RuPdO2 (R-3m)

This crystal was built from RhPdO2 (R-3m) by replacing Rh by Ru.

r2SCAN: meta-GGA DFT, gave the structure
HSE06: hybrid DFT, relaxed for itself

Computing times, on virtual CPUs of a shared AMD EPYC server
Method | k-points | One run
r2SCAN | 14×14×14 | 58 s on 1 CPU
r2SCAN+rVV10 | 14×14×14 | 25 s on 1 CPU
HSE06 | 11×11×11 | 21 s on 6 CPUs
HISS+SOC | 11×11×11 | 93 s on 16 CPUs
PBEsol+DMFT (w2dynamics) | 16×16×16 | not given
One run is the wall time to compute the 4-atom cell from scratch, at fixed geometry with those k-points, plus any analysis of its bands, orbitals and charges, which differs between methods. DMFT's k-points and times are for primitive cells, which can have fewer atoms, and one run covers its bands and all the iterations of its loop.

A machine-learned potential finds that this structure, once disturbed, distorts and gains at least 33 meV per atom. The plasma energy is the unscreened one, from the bands' slopes on the Fermi surface, which was sampled on a fine grid of its own, and not on the k-mesh. It is not the plasmon's energy, which is shifted by transitions between bands. Among metals that have been measured, Drude fits to optical data mostly come within 10% of such values for simple and noble metals. They are up to about 40% lower for transition metals and their compounds, and lower still for strongly correlated ones. The mean over directions is a root mean square, and can be far from the value in any one direction: here the values in the basal plane and along c differ by a factor of up to 4.0. The product ρλ of resistivity and mean free path follows from the Fermi surface alone, which was sampled on a fine grid of its own, and not on the k-mesh. It assumes one mean free path λ for all electrons, and gives neither ρ nor λ by itself. The smaller it is, the less resistivity a thin film's or wire's surfaces add. As a guide to real films it is rough: among metals that have been measured, fits to resistivity against thickness match it for some, and are larger for most, at times tenfold. The mean over directions is a harmonic one, and can be far from the value in any one direction: here the values in the basal plane and along c differ more than tenfold. HSE06 tends to make a metal's bands too wide and its moments too large, so a GGA is often nearer to measurement.

data_RuPdO2
_symmetry_space_group_name_H-M 'R-3m'
_symmetry_Int_Tables_number 166
_cell_length_a 2.871
_cell_length_b 2.871
_cell_length_c 19.292
_cell_angle_alpha 90
_cell_angle_beta 90
_cell_angle_gamma 120
loop_
_atom_site_label
_atom_site_fract_x
_atom_site_fract_y
_atom_site_fract_z
O1 0 0 0.1045
Ru1 0 0 0.5
Pd1 0 0 0

Property | r2SCAN | HSE06
Formation energy (eV/atom) | −0.692 | −0.593
Volume per atom (Å³) | 11.48 | 11.28
Drude plasma energy (mean over directions), in eV | 4.51 | n/a
Resistivity times mean free path, ρλ (mean over directions), in 10⁻¹⁶ Ω m² | 9.6 | n/a

It has no band gap in r2SCAN, and the states at the Fermi level are mainly Ru d. It has none in HSE06 or HISS+SOC either. Dynamical mean-field theory (PBEsol+DMFT in w2dynamics; U = 5.2 eV and J = 0.7 eV on Pd d; U = 4.8 eV and J = 0.62 eV on Ru d; a static U of 8 eV on O p) describes the paramagnet at 600 K. Such results depend on U and J, and some true Mott insulators stay metals. The paramagnet is a Fermi liquid. It has a mass enhancement of 1.5 and no large unscreened d moment.

At 0 K, PBEsol in a DFT program finds it unstable against strain.